Relaxed structures: In2Ga2P3Sb

In In2Ga2P3Sb, every Sb atom was replaced by As or Bi. Each began in the structure of In2Ga2P3Sb, and the atoms and the lattice relaxed within its symmetry.

In2Ga2P3As (Cm), relaxed in PBEsol:
{"group": "Cm", "cell": {"a": 13.395, "b": 4.02, "c": 7.013, "beta": 99.89}, "sites": [["As", "2a", 0.3225, 0, 0.4581], ["Ga", "2a", 0.0078, 0.5, 0.506], ["Ga", "2a", 0.2465, 0, 0.7504], ["In", "2a", 0.2495, 0.5, 0.2475], ["In", "2a", 0.4957, 0.5, 0.9934], ["P", "2a", 0.0576, 0.5, 0.1991], ["P", "2a", 0.0674, 0, 0.6767], ["P", "2a", 0.3029, 0.5, 0.9189]]}

In2Ga2P3As (Cm), held on the lattice of In2Ga2P3Sb, relaxed in PBEsol:
{"group": "Cm", "cell": {"a": 13.704, "b": 4.09, "c": 7.144, "beta": 100.13}, "sites": [["As", "2a", 0.1779, 0.5, 0.5427], ["Ga", "2a", 0.2535, 0.5, 0.2502], ["Ga", "2a", 0.4925, 0, 0.4949], ["In", "2a", 0.0043, 0, 0.0058], ["In", "2a", 0.2507, 0, 0.7527], ["P", "2a", 0.1966, 0, 0.0803], ["P", "2a", 0.4325, 0.5, 0.3226], ["P", "2a", 0.4419, 0, 0.8008]]}
